Relaxed structures: Cd4HgS4Se

Films of Cd4HgS4Se with (11-20) faces were cut to different thicknesses. Each has the bulk's composition, and bare surfaces. Indices refer to the conventional cell of the ordered crystal (R3m). The in-plane lattice was held at the bulk's, and all atoms relaxed.

Cd4HgS4Se (R3m), relaxed in PBEsol:
{"group": "R3m", "cell": {"a": 4.162, "c": 50.96}, "sites": [["Cd", "3a", 0, 0, 0.0024], ["Cd", "3a", 0, 0, 0.401], ["Cd", "3a", 0, 0, 0.598], ["Cd", "3a", 0, 0, 0.7996], ["Hg", "3a", 0, 0, 0.199], ["S", "3a", 0, 0, 0.0518], ["S", "3a", 0, 0, 0.2489], ["S", "3a", 0, 0, 0.4505], ["S", "3a", 0, 0, 0.8491], ["Se", "3a", 0, 0, 0.6496]]}

Cd4HgS4Se (R3m), relaxed in r2SCAN:
{"group": "R3m", "cell": {"a": 4.2, "c": 51.412}, "sites": [["Cd", "3a", 0, 0, 0.0023], ["Cd", "3a", 0, 0, 0.4009], ["Cd", "3a", 0, 0, 0.598], ["Cd", "3a", 0, 0, 0.7996], ["Hg", "3a", 0, 0, 0.1991], ["S", "3a", 0, 0, 0.0518], ["S", "3a", 0, 0, 0.249], ["S", "3a", 0, 0, 0.4505], ["S", "3a", 0, 0, 0.8491], ["Se", "3a", 0, 0, 0.6496]]}

Cd4HgS4Se (R3m), relaxed in r2SCAN+D3(BJ):
{"group": "R3m", "cell": {"a": 4.178, "c": 51.143}, "sites": [["Cd", "3a", 0, 0, 0.2004], ["Cd", "3a", 0, 0, 0.402], ["Cd", "3a", 0, 0, 0.5991], ["Cd", "3a", 0, 0, 0.9976], ["Hg", "3a", 0, 0, 0.8009], ["S", "3a", 0, 0, 0.1509], ["S", "3a", 0, 0, 0.5495], ["S", "3a", 0, 0, 0.751], ["S", "3a", 0, 0, 0.9482], ["Se", "3a", 0, 0, 0.3504]]}

The (11-20) surface of Cd4HgS4Se (R3m), 4.2 Å film, relaxed in HSE06:
20
Lattice="17.3314 0.0007 0 -1.0197 7.2084 0 0 0 15.0811" pbc="T T F"
Se 0.139 5.986 6.162
S 7.303 4.49 6.345
S 11.362 0.177 6.382
S 4.221 1.759 6.368
S 14.421 3.031 6.378
Cd 2.418 6.746 7.138
Cd 13.604 0.841 7.191
Hg 6.492 2.278 7.214
Cd 16.656 3.745 7.181
Cd 9.529 5.191 7.181
Cd 17.166 0.141 7.9
Cd 10.039 1.587 7.9
Cd 2.928 3.142 7.944
Cd 13.094 4.445 7.89
Hg 5.982 5.883 7.867
S 7.813 0.885 8.736
S 10.852 3.781 8.699
S 3.711 5.363 8.713
S 13.911 6.635 8.703
Se 0.649 2.382 8.919

The (11-20) surface of Cd4HgS4Se (R3m), 4.2 Å film, relaxed in PBEsol:
20
Lattice="17.1556 -0.0001 0 -1.0097 7.1376 0 0 0 15.0811" pbc="T T F"
Se 0.138 5.92 6.152
S 7.234 4.449 6.325
S 11.249 0.177 6.366
S 4.177 1.735 6.353
S 14.273 2.999 6.361
Cd 13.465 0.835 7.215
Hg 6.43 2.259 7.226
Cd 16.482 3.708 7.206
Cd 9.435 5.143 7.198
Cd 2.388 6.679 7.163
Cd 16.987 0.139 7.875
Cd 9.939 1.574 7.883
Cd 2.893 3.11 7.918
Cd 12.96 4.404 7.867
Hg 5.925 5.828 7.855
S 10.744 3.746 8.715
S 3.672 5.304 8.728
S 13.769 6.567 8.72
S 7.739 0.88 8.756
Se 0.643 2.351 8.929

The (11-20) surface of Cd4HgS4Se (R3m), 4.2 Å film, relaxed in r2SCAN:
20
Lattice="17.3088 -0.0006 0 -1.0189 7.2028 0 0 0 15.0811" pbc="T T F"
Se 0.141 5.985 6.153
S 7.307 4.453 6.321
S 11.349 0.174 6.371
S 4.211 1.778 6.354
S 14.405 3.026 6.368
Cd 13.582 0.845 7.208
Hg 6.486 2.239 7.246
Cd 16.629 3.754 7.2
Cd 9.513 5.189 7.192
Cd 2.407 6.767 7.15
Hg 5.977 5.841 7.836
Cd 17.139 0.153 7.881
Cd 10.023 1.588 7.889
Cd 2.916 3.165 7.931
Cd 13.073 4.446 7.873
S 10.839 3.776 8.71
S 3.702 5.379 8.727
S 13.896 6.628 8.713
S 7.817 0.852 8.76
Se 0.651 2.383 8.928

The (11-20) surface of Cd4HgS4Se (R3m), 4.2 Å film, relaxed in r2SCAN+D3(BJ):
20
Lattice="17.2179 -0.0007 0 -1.0136 7.1654 0 0 0 15.0811" pbc="T T F"
Se 0.135 5.96 6.137
S 4.183 1.784 6.34
S 7.27 4.422 6.304
S 11.287 0.176 6.353
S 14.328 3.012 6.35
Cd 2.393 6.739 7.145
Cd 13.515 0.835 7.205
Cd 16.546 3.734 7.197
Cd 9.467 5.158 7.188
Hg 6.454 2.212 7.252
Hg 5.947 5.794 7.83
Cd 17.053 0.152 7.884
Cd 9.974 1.575 7.893
Cd 2.9 3.156 7.936
Cd 13.009 4.418 7.876
S 10.78 3.759 8.728
S 3.677 5.367 8.741
S 13.821 6.595 8.731
S 7.776 0.839 8.778
Se 0.642 2.377 8.944

The (11-20) surface of Cd4HgS4Se (R3m), 6.2 Å film, relaxed in HSE06:
30
Lattice="17.3314 0.0007 0 -1.0197 7.2084 0 0 0 17.1623" pbc="T T F"
Se 0.012 6.15 6.229
S 11.245 0.31 6.41
S 4.13 1.749 6.4
S 14.232 3.188 6.395
S 7.205 4.679 6.366
Cd 16.592 3.757 6.784
Cd 13.599 0.857 6.871
Hg 6.448 2.395 6.862
Cd 9.57 5.194 6.862
Cd 2.468 6.613 6.867
S 7.758 1.007 8.581
Cd 10.3 1.296 8.581
Se 0.608 2.414 8.581
Cd 3.253 2.763 8.581
S 10.797 3.829 8.581
Cd 13.346 4.177 8.581
S 3.741 5.29 8.581
Hg 6.358 5.666 8.581
S 13.848 6.705 8.581
Cd -0.919 7.005 8.581
Cd 13.599 0.857 10.291
Hg 6.448 2.395 10.3
Cd 9.57 5.194 10.3
Cd 2.468 6.613 10.295
Cd 16.592 3.757 10.378
S 11.245 0.31 10.752
S 4.13 1.749 10.763
S 14.232 3.188 10.768
S 7.205 4.679 10.797
Se 0.012 6.15 10.933

The (11-20) surface of Cd4HgS4Se (R3m), 6.2 Å film, relaxed in PBEsol:
30
Lattice="17.1556 -0.0001 0 -1.0097 7.1376 0 0 0 17.1623" pbc="T T F"
Se 0.004 6.096 6.23
S 11.123 0.323 6.405
S 4.077 1.735 6.397
S 14.073 3.168 6.392
S 7.125 4.638 6.352
Cd 16.41 3.73 6.843
Cd 13.452 0.862 6.927
Hg 6.383 2.367 6.908
Cd 9.459 5.162 6.913
Cd 2.431 6.554 6.923
S 7.7 0.98 8.581
Cd 10.22 1.272 8.581
Se 0.617 2.371 8.581
Cd 3.241 2.717 8.581
S 10.696 3.783 8.581
Cd 13.222 4.12 8.581
S 3.724 5.221 8.581
Hg 6.325 5.577 8.581
S 13.72 6.625 8.581
Cd -0.892 6.909 8.581
Cd 13.452 0.862 10.236
Cd 9.459 5.162 10.25
Cd 2.431 6.554 10.239
Hg 6.383 2.367 10.255
Cd 16.41 3.73 10.319
S 11.123 0.323 10.758
S 4.077 1.735 10.766
S 14.073 3.168 10.771
S 7.125 4.638 10.811
Se 0.004 6.096 10.932

The (11-20) surface of Cd4HgS4Se (R3m), 6.2 Å film, relaxed in r2SCAN:
30
Lattice="17.3088 -0.0006 0 -1.0189 7.2028 0 0 0 17.1623" pbc="T T F"
Se 0.01 6.147 6.223
S 7.195 4.681 6.339
S 11.227 0.317 6.401
S 4.109 1.745 6.39
S 14.204 3.191 6.385
Cd 16.561 3.761 6.807
Cd 13.577 0.863 6.894
Hg 6.428 2.398 6.877
Cd 9.553 5.199 6.879
Cd 2.46 6.605 6.893
S 7.756 1.001 8.581
Cd 10.295 1.288 8.581
Se 0.611 2.405 8.581
Cd 3.256 2.752 8.581
S 10.786 3.82 8.581
Cd 13.334 4.164 8.581
S 3.753 5.274 8.581
Hg 6.392 5.638 8.581
S 13.838 6.691 8.581
Cd -0.904 6.987 8.581
Cd 13.577 0.863 10.268
Hg 6.428 2.398 10.285
Cd 9.553 5.199 10.283
Cd 2.46 6.605 10.27
Cd 16.561 3.761 10.355
S 11.227 0.317 10.761
S 4.109 1.745 10.773
S 14.204 3.191 10.777
S 7.195 4.681 10.824
Se 0.01 6.147 10.939

The (11-20) surface of Cd4HgS4Se (R3m), 6.2 Å film, relaxed in r2SCAN+D3(BJ):
30
Lattice="17.2179 -0.0007 0 -1.0136 7.1654 0 0 0 17.1623" pbc="T T F"
Se 0.004 6.126 6.215
S 7.148 4.663 6.328
S 11.162 0.323 6.392
S 4.08 1.743 6.381
S 14.12 3.183 6.377
Cd 16.475 3.742 6.805
Cd 13.51 0.856 6.893
Hg 6.4 2.376 6.879
Cd 9.504 5.169 6.876
Cd 2.452 6.567 6.892
S 7.716 0.991 8.581
Cd 10.249 1.274 8.581
Se 0.606 2.395 8.581
Cd 3.244 2.731 8.581
S 10.726 3.8 8.581
Cd 13.268 4.137 8.581
S 3.738 5.247 8.581
Hg 6.372 5.589 8.581
S 13.767 6.657 8.581
Cd -0.89 6.944 8.581
Cd 13.51 0.856 10.27
Hg 6.4 2.376 10.283
Cd 9.504 5.169 10.287
Cd 2.452 6.567 10.271
Cd 16.475 3.742 10.358
S 11.162 0.323 10.77
S 4.08 1.743 10.781
S 14.12 3.183 10.786
S 7.148 4.663 10.834
Se 0.004 6.126 10.947

The (11-20) surface of Cd4HgS4Se (R3m), 8.3 Å film, relaxed in HSE06:
40
Lattice="17.3314 0.0007 0 -1.0197 7.2084 0 0 0 19.2434" pbc="T T F"
Se -0.001 6.147 6.116
S 7.245 4.565 6.299
S 11.237 0.276 6.368
S 4.171 1.799 6.389
S 14.25 3.17 6.366
Cd 16.58 3.804 6.887
Cd 13.546 0.886 6.982
Cd 9.537 5.204 7.01
Cd 2.37 6.723 6.958
Hg 6.485 2.327 7.086
Hg 6.183 5.808 8.155
Cd 16.308 7.11 8.337
Cd 10.245 1.345 8.412
Cd 3.221 2.887 8.44
Cd 13.298 4.225 8.437
S 3.679 5.396 8.622
S 13.799 6.731 8.643
S 7.747 0.988 8.747
Se 0.594 2.466 8.658
S 10.78 3.839 8.679
S 7.237 4.592 10.496
S 11.289 0.235 10.565
S 4.189 1.792 10.622
S 14.309 3.127 10.6
Se 0.084 6.07 10.585
Cd 13.808 0.621 10.806
Cd 9.736 4.949 10.832
Cd 2.712 6.491 10.803
Cd 16.818 3.505 10.906
Hg 6.693 2.204 11.089
Cd 10.047 1.6 12.233
Hg 5.975 5.931 12.157
Cd 2.88 3.119 12.285
Cd 13.037 4.49 12.261
Cd 17.09 0.2 12.357
S 7.755 0.961 12.945
S 10.727 3.88 12.876
S 3.662 5.404 12.855
S 13.74 6.774 12.877
Se 0.508 2.543 13.128

The (11-20) surface of Cd4HgS4Se (R3m), 8.3 Å film, relaxed in PBEsol:
40
Lattice="17.1556 -0.0001 0 -1.0097 7.1376 0 0 0 19.2434" pbc="T T F"
Se 0 6.08 6.123
S 7.175 4.523 6.304
S 11.114 0.285 6.376
S 4.118 1.779 6.394
S 14.098 3.145 6.375
Cd 16.397 3.778 6.966
Cd 2.331 6.664 7.031
Cd 13.391 0.896 7.057
Hg 6.408 2.312 7.133
Cd 9.426 5.173 7.079
Hg 6.142 5.729 8.194
Cd 16.149 7.025 8.331
Cd 10.149 1.333 8.419
Cd 3.197 2.846 8.446
Cd 13.172 4.179 8.443
S 3.65 5.33 8.648
Se 0.595 2.427 8.689
S 10.678 3.8 8.704
S 13.666 6.659 8.666
S 7.675 0.981 8.78
S 11.183 0.232 10.54
S 7.17 4.55 10.464
S 4.155 1.761 10.595
S 14.17 3.091 10.578
Se 0.091 5.996 10.554
Cd 13.677 0.61 10.8
Cd 9.645 4.902 10.825
Cd 2.693 6.415 10.797
Cd 16.654 3.456 10.912
Hg 6.647 2.16 11.05
Hg 5.903 5.881 12.11
Cd 9.931 1.604 12.164
Cd 2.836 3.095 12.212
Cd 12.886 4.465 12.187
Cd 16.902 0.21 12.277
S 3.613 5.348 12.85
S 7.68 0.954 12.94
S 10.609 3.853 12.867
S 13.593 6.714 12.869
Se 0.505 2.511 13.121

The (11-20) surface of Cd4HgS4Se (R3m), 8.3 Å film, relaxed in r2SCAN:
40
Lattice="17.3088 -0.0006 0 -1.0189 7.2028 0 0 0 19.2434" pbc="T T F"
Se -0.011 6.144 6.107
S 7.248 4.52 6.264
S 11.215 0.268 6.36
S 4.16 1.813 6.387
S 14.231 3.165 6.359
Cd 16.55 3.813 6.927
Cd 13.514 0.894 7.017
Cd 9.514 5.198 7.041
Cd 2.34 6.743 6.991
Hg 6.468 2.302 7.153
Hg 6.19 5.822 8.067
Cd 16.288 7.104 8.331
Cd 10.233 1.334 8.407
Cd 3.231 2.904 8.446
Cd 13.285 4.216 8.432
S 3.685 5.41 8.623
Se 0.604 2.464 8.674
S 10.771 3.823 8.691
S 13.783 6.72 8.655
S 7.745 0.965 8.801
S 7.236 4.567 10.443
S 11.28 0.222 10.552
S 4.194 1.809 10.621
S 14.292 3.118 10.589
Se 0.095 6.065 10.569
Cd 13.794 0.614 10.811
Cd 9.723 4.935 10.836
Cd 2.721 6.506 10.797
Cd 16.797 3.503 10.913
Hg 6.699 2.221 11.176
Hg 5.959 5.904 12.09
Cd 10.024 1.597 12.203
Cd 13.004 4.495 12.227
Cd 17.06 0.211 12.317
Cd 2.85 3.141 12.252
S 10.706 3.87 12.883
S 3.65 5.415 12.857
S 13.722 6.766 12.885
S 7.758 0.919 12.98
Se 0.498 2.543 13.136

The (11-20) surface of Cd4HgS4Se (R3m), 8.3 Å film, relaxed in r2SCAN+D3(BJ):
40
Lattice="17.2179 -0.0007 0 -1.0136 7.1654 0 0 0 19.2434" pbc="T T F"
Se -0.016 6.118 6.1
S 7.209 4.489 6.254
S 11.147 0.272 6.355
S 4.137 1.814 6.382
S 14.153 3.153 6.352
Cd 16.467 3.793 6.936
Cd 13.44 0.888 7.024
Cd 9.465 5.168 7.046
Cd 2.326 6.712 6.999
Hg 6.439 2.28 7.174
Hg 6.162 5.785 8.06
Cd 16.204 7.066 8.326
Cd 10.179 1.324 8.409
Cd 3.218 2.893 8.446
Cd 13.219 4.191 8.43
S 3.666 5.389 8.63
Se 0.603 2.452 8.685
S 10.715 3.803 8.699
S 13.71 6.685 8.663
S 7.703 0.953 8.824
S 7.196 4.536 10.419
S 11.222 0.22 10.545
S 4.173 1.806 10.614
S 14.217 3.103 10.581
Se 0.096 6.035 10.559
Cd 13.726 0.608 10.813
Cd 9.672 4.907 10.834
Cd 2.711 6.475 10.797
Cd 16.711 3.484 10.917
Hg 6.669 2.203 11.184
Hg 5.932 5.863 12.07
Cd 9.972 1.585 12.197
Cd 2.832 3.13 12.245
Cd 12.934 4.471 12.219
Cd 16.973 0.21 12.308
S 10.64 3.855 12.888
S 3.63 5.397 12.861
S 13.646 6.735 12.892
S 7.716 0.906 12.989
Se 0.49 2.535 13.144
